Relaxed structures: Ba2Au4Zn3Ga

In Ba2Au4Zn3Ga, every Au atom was replaced by Ni, Cu or Pd. Each began in the structure of Ba2Au4Zn3Ga, and the atoms and the lattice relaxed within its symmetry.

Ba2Ni4Zn3Ga (P-4m2), unstable to distortion according to a learned potential, relaxed in PBEsol (VASP):
{"group": "P-4m2", "cell": {"a": 4.279, "c": 9.968}, "sites": [["Ba", "2g", 0, 0.5, 0.2394], ["Ga", "1d", 0, 0, 0.5], ["Ni", "1a", 0, 0, 0], ["Ni", "1b", 0.5, 0.5, 0], ["Ni", "2g", 0, 0.5, 0.6197], ["Zn", "1c", 0.5, 0.5, 0.5], ["Zn", "2g", 0, 0.5, 0.8811]]}

Ba2Cu4Zn3Ga (P-4m2), relaxed in PBEsol (VASP):
{"group": "P-4m2", "cell": {"a": 4.435, "c": 9.973}, "sites": [["Ba", "2g", 0, 0.5, 0.2438], ["Cu", "1a", 0, 0, 0], ["Cu", "1b", 0.5, 0.5, 0], ["Cu", "2g", 0, 0.5, 0.621], ["Ga", "1d", 0, 0, 0.5], ["Zn", "1c", 0.5, 0.5, 0.5], ["Zn", "2g", 0, 0.5, 0.8827]]}

Ba2Pd4Zn3Ga (P-4m2), relaxed in PBEsol (VASP):
{"group": "P-4m2", "cell": {"a": 4.449, "c": 10.302}, "sites": [["Ba", "2g", 0, 0.5, 0.2424], ["Ga", "1d", 0, 0, 0.5], ["Pd", "1a", 0, 0, 0], ["Pd", "1b", 0.5, 0.5, 0], ["Pd", "2g", 0, 0.5, 0.6214], ["Zn", "1c", 0.5, 0.5, 0.5], ["Zn", "2g", 0, 0.5, 0.8753]]}

Ba2Ni4Zn3Ga (P-4m2), held on the lattice of Ba2Au4Zn3Ga, relaxed in r2SCAN (VASP):
{"group": "P-4m2", "cell": {"a": 4.742, "c": 10.114}, "sites": [["Ba", "2g", 0, 0.5, 0.2409], ["Ga", "1d", 0, 0, 0.5], ["Ni", "1a", 0, 0, 0], ["Ni", "1b", 0.5, 0.5, 0], ["Ni", "2g", 0, 0.5, 0.5377], ["Zn", "1c", 0.5, 0.5, 0.5], ["Zn", "2g", 0, 0.5, 0.9271]]}

Ba2Ni4Zn3Ga (P-4m2), held on the lattice of Ba2Au4Zn3Ga, relaxed in PBEsol (VASP):
{"group": "P-4m2", "cell": {"a": 4.665, "c": 10.11}, "sites": [["Ba", "2g", 0, 0.5, 0.2415], ["Ga", "1d", 0, 0, 0.5], ["Ni", "1a", 0, 0, 0], ["Ni", "1b", 0.5, 0.5, 0], ["Ni", "2g", 0, 0.5, 0.5481], ["Zn", "1c", 0.5, 0.5, 0.5], ["Zn", "2g", 0, 0.5, 0.9224]]}
